Computed properties of TaNb3CN3 (R3m)

The starting structure is that of NbN (Fm-3m), with 1/4 of the N replaced by C and 1/4 of the Nb replaced by Ta in one ordered arrangement.

Structure relaxed by PBE in the program VASP. Relaxed separately: the machine-learned potential MACE-MPA-0.

Computing times, on virtual CPUs of a shared server
Method | k-points | One run
PBE (VASP) | 13×13×13 | 3.6 min on 8 CPUs
MS2 (VASP) | 13×13×13 | 5.8 min on 16 CPUs
MACE-MPA-0 | n/a | under 1 s on 1 CPU
One run is the wall time to compute the 8-atom cell from scratch, at fixed geometry with those k-points, plus any analysis of its bands, orbitals and charges, which differs between methods.

A machine-learned potential finds that this structure, once disturbed, distorts and gains at least 21 meV per atom. The density of states is a broadened average over interpolated bands, and can be 20% or more from the value at the Fermi level itself. The formation energy's elemental references include diamond-cubic C.

Property | PBE | MACE-MPA-0
Formation energy (eV/atom) | −0.910 | −0.870
Volume per atom (Å³) | 10.96 | 11.13
Density of states at E_F (states/eV per atom) | 0.42 | n/a

It has no band gap in PBE, and the states at the Fermi level are mainly Nb d.

At 0 K, MACE-MPA-0 finds it unstable against strain.

The crystal is trigonal (R3m). Its primitive cell in POSCAR format:
TaNb3CN3
1.0
-1.5711 2.7212 0
1.5711 2.7212 0
1.5711 -0.9071 -10.2499
C N Nb Ta
1 3 3 1
Direct
0.9988 0.0006 0.9982
0.5037 0.2481 0.2556
0 0.5 0.5
0.4993 0.7504 0.7489
0.7457 0.6272 0.1185
0.2541 0.873 0.3811
0.7445 0.1278 0.6167
0.254 0.373 0.881